Relaxed structures: In2BAs3

In In2BAs3, a fraction x of the As atoms was replaced by P. Every composition used one cell of 12 atoms with 6 of these sites, and the atoms and the lattice relaxed.

In2BAs3 (Cm), relaxed in PBEsol:
{"group": "Cm", "cell": {"a": 6.983, "b": 11.901, "c": 3.91, "beta": 124.04}, "sites": [["As", "2a", 0.4323, 0, 0.9322], ["As", "4b", 0.0412, 0.1438, 0.0412], ["B", "2a", 0.2402, 0, 0.2401], ["In", "4b", 0.2475, 0.3404, 0.2476]]}
